Relaxed structures: Sc2InAlN4

In Sc2InAlN4, every In atom was replaced by Ga or Y. Each began in the structure of Sc2InAlN4, and the atoms and the lattice relaxed within its symmetry.

Sc2GaAlN4 (Cm), relaxed in PBEsol (VASP):
{"group": "Cm", "cell": {"a": 10.127, "b": 3.056, "c": 5.302, "beta": 99.18}, "sites": [["Al", "2a", 0.4986, 0, 0.5012], ["Ga", "2a", 0.2537, 0.5, 0.2535], ["N", "2a", 0.1198, 0, 0.3789], ["N", "2a", 0.1217, 0.5, 0.8628], ["N", "2a", 0.3726, 0, 0.1429], ["N", "2a", 0.3819, 0.5, 0.6123], ["Sc", "2a", 0.0016, 0, 0.0073], ["Sc", "2a", 0.2501, 0, 0.7411]]}

Sc2YAlN4 (Cm), held on the lattice of Sc2InAlN4, relaxed in PBEsol (VASP):
{"group": "Cm", "cell": {"a": 10.402, "b": 3.134, "c": 5.402, "beta": 99.47}, "sites": [["Al", "2a", 0.4958, 0, 0.4908], ["N", "2a", 0.1163, 0, 0.373], ["N", "2a", 0.1198, 0.5, 0.8821], ["N", "2a", 0.3781, 0, 0.1438], ["N", "2a", 0.3898, 0.5, 0.6103], ["Sc", "2a", 0.0007, 0, 0.0057], ["Sc", "2a", 0.2474, 0.5, 0.2487], ["Y", "2a", 0.2521, 0, 0.7456]]}
